Relaxed structures: Mo4STe7

One point defect at a time was put into Mo4STe7: Mo vacancy (site 4 of 4); Te vacancy (site 3 of 7). The perfect cell has 36 atoms. Its lattice was held, and the atoms relaxed.

A neutral Mo vacancy (site 4 of 4) in Mo4STe7 (P3m1), 36-atom cell, relaxed in rev-vdW-DF2 (VASP):
{"group": "P31m", "cell": {"a": 6.037, "c": 27.704}, "sites": [["Mo", "1a", 0, 0, 0.6278], ["Mo", "2b", "1/3", "2/3", 0.1063], ["Mo", "2b", "1/3", "2/3", 0.6278], ["Mo", "3c", 0, 0.6669, 0.8835], ["Mo", "3c", 0, 0.6676, 0.3721], ["S", "3c", 0, 0.65, 0.0619], ["Te", "1a", 0, 0, 0.3054], ["Te", "1a", 0, 0, 0.4385], ["Te", "1a", 0, 0, 0.8172], ["Te", "1a", 0, 0, 0.9498], ["Te", "2b", "1/3", "2/3", 0.3061], ["Te", "2b", "1/3", "2/3", 0.4383], ["Te", "2b", "1/3", "2/3", 0.8173], ["Te", "2b", "1/3", "2/3", 0.9496], ["Te", "3c", 0, 0.6513, 0.1792], ["Te", "3c", 0, 0.6667, 0.694], ["Te", "3c", 0, 0.6667, 0.5616]]}

A neutral Te vacancy (site 3 of 7) in Mo4STe7 (P3m1), 36-atom cell, spin-polarized, relaxed in rev-vdW-DF2 (VASP):
{"group": "P31m", "cell": {"a": 6.037, "c": 27.704}, "sites": [["Mo", "1a", 0, 0, 0.1149], ["Mo", "1a", 0, 0, 0.6262], ["Mo", "2b", "1/3", "2/3", 0.1147], ["Mo", "2b", "1/3", "2/3", 0.6266], ["Mo", "3c", 0, 0.6366, 0.8832], ["Mo", "3c", 0, 0.6667, 0.3714], ["S", "3c", 0, 0.6674, 0.0632], ["Te", "1a", 0, 0, 0.3053], ["Te", "1a", 0, 0, 0.4377], ["Te", "1a", 0, 0, 0.9408], ["Te", "2b", "1/3", "2/3", 0.3053], ["Te", "2b", "1/3", "2/3", 0.4376], ["Te", "2b", "1/3", "2/3", 0.8145], ["Te", "2b", "1/3", "2/3", 0.9519], ["Te", "3c", 0, 0.6662, 0.5603], ["Te", "3c", 0, 0.6665, 0.1818], ["Te", "3c", 0, 0.6678, 0.6927]]}
